Relaxed structures: In2O3

The amount of Cd in In2O3 was varied, by putting it in place of one In atom in cells of 20 and 10 atoms. In each cell the atoms and the lattice relaxed.

Cd substituting for In in In2O3 (R-3c), 12.5% Cd, spin-polarized, relaxed in r2SCAN (VASP):
20
Lattice="2.7681 4.7945 0 2.7681 -4.7945 0 0 -3.1963 -9.7709" pbc="T T T"
In 2.768 -4.795 -9.432
O 3.587 -3.062 -8.494
O 1.091 -1.576 -8.494
O 3.626 -0.157 -8.494
In 2.768 1.598 -7.653
In 2.768 -1.598 -7.001
O 1.645 -3.187 -6.095
O 4.706 -1.776 -6.095
O 1.954 0.169 -6.095
In 2.768 -4.795 -5.25
In 2.768 1.598 -4.54
O 3.592 -3.375 -3.679
O 0.817 -1.423 -3.679
O 3.895 0.003 -3.679
In 2.768 -1.598 -2.818
In 2.768 -4.795 -2.12
O 2.023 -3.013 -1.239
O 4.366 -1.536 -1.239
O 1.915 -0.246 -1.239
Cd 2.768 1.598 -0.373

Cd substituting for In in In2O3 (R-3c), 12.5% Cd, spin-polarized, relaxed in PBEsol (Quantum ESPRESSO):
20
Lattice="2.7583 4.7775 0 2.7583 -4.7775 0 0 -3.185 -9.7036" pbc="T T T"
In 2.758 -4.778 -9.361
O 3.573 -3.046 -8.438
O 1.092 -1.571 -8.438
O 3.61 -0.16 -8.438
In 2.758 1.593 -7.609
In 2.758 -1.593 -6.946
O 1.635 -3.176 -6.053
O 4.691 -1.773 -6.053
O 1.949 0.172 -6.053
In 2.758 -4.778 -5.221
In 2.758 1.593 -4.501
O 3.576 -3.366 -3.654
O 0.814 -1.414 -3.654
O 3.885 0.002 -3.654
In 2.758 -1.593 -2.8
In 2.758 -4.778 -2.098
O 2.013 -3 -1.23
O 4.35 -1.534 -1.23
O 1.912 -0.243 -1.23
Cd 2.758 1.593 -0.375

Cd substituting for In in In2O3 (R-3c), 25% Cd, spin-polarized, relaxed in r2SCAN (VASP):
10
Lattice="2.7812 4.8167 0.0001 2.7811 -4.8166 -0.0002 -2.7811 -1.6057 -4.889" pbc="T T T"
In 0 -3.211 -4.548
O 1.1 -4.797 -3.63
O 0.823 -1.467 -3.629
O 0.858 1.446 -3.63
In 2.781 -1.606 -2.792
In 0 0 -2.137
O 2.04 -3.035 -1.23
O 1.913 -0.249 -1.23
O 1.609 3.285 -1.23
Cd 2.781 1.606 -0.391

Cd substituting for In in In2O3 (R-3c), 25% Cd, spin-polarized, relaxed in PBEsol (Quantum ESPRESSO):
10
Lattice="2.7697 4.7966 0.0001 2.7693 -4.7964 -0.0004 -2.7693 -1.5992 -4.8567" pbc="T T T"
In 0 -3.198 -4.511
O 1.1 -4.779 -3.608
O 0.819 -1.455 -3.608
O 0.85 1.437 -3.608
In 2.77 -1.599 -2.778
In 0 0 -2.116
O 2.028 -3.019 -1.222
O 1.91 -0.247 -1.221
O 1.601 3.266 -1.221
Cd 2.77 1.599 -0.392
